Relaxed structures: Pt3Se4Te2

Sheets with different numbers of (0001) layers were taken from layered Pt3Se4Te2, stacked as in the bulk. Each sheet stands free in vacuum, and its atoms and in-plane lattice relaxed.

Pt3Se4Te2 (P3m1), relaxed in PBE+D3(BJ) (GPAW):
{"group": "P3m1", "cell": {"a": 3.875, "c": 14.55}, "sites": [["Pt", "1a", 0, 0, 0.3348], ["Pt", "1a", 0, 0, 0.6752], ["Pt", "1a", 0, 0, 0.996], ["Se", "1b", "1/3", "2/3", 0.911], ["Se", "1c", "2/3", "1/3", 0.0801], ["Se", "1c", "2/3", "1/3", 0.4224], ["Se", "1c", "2/3", "1/3", 0.7628], ["Te", "1b", "1/3", "2/3", 0.2382], ["Te", "1b", "1/3", "2/3", 0.5795]]}

A sheet of Pt3Se4Te2 (P3m1), 1 layer, relaxed in PBE+D3(BJ) (GPAW):
9
Lattice="3.8504 0 0 -1.9252 3.3345 0 0 0 25.4302" pbc="T T F"
Se 0 2.223 6.434
Pt 0 0 7.746
Te 1.925 1.112 9.135
Se 0 2.223 11.447
Pt 0 0 12.733
Te 1.925 1.112 14.154
Se 0 2.223 16.511
Pt 0 0 17.743
Se 1.925 1.112 19.012

A sheet of Pt3Se4Te2 (P3m1), 2 layers, relaxed in PBE+D3(BJ) (GPAW):
18
Lattice="3.8605 0 0 -1.9303 3.3433 0 0 0 40.0266" pbc="T T F"
Se 0 2.229 6.436
Pt 0 0 7.743
Te 1.93 1.114 9.126
Se 0 2.229 11.443
Pt 0 0 12.724
Te 1.93 1.114 14.139
Se 0 2.229 16.448
Pt 0 0 17.681
Se 1.93 1.114 18.932
Se 0 2.229 21.092
Pt 0 0 22.378
Te 1.93 1.114 23.784
Se 0 2.229 26.07
Pt 0 0 27.357
Te 1.93 1.114 28.772
Se 0 2.229 31.121
Pt 0 0 32.348
Se 1.93 1.114 33.608
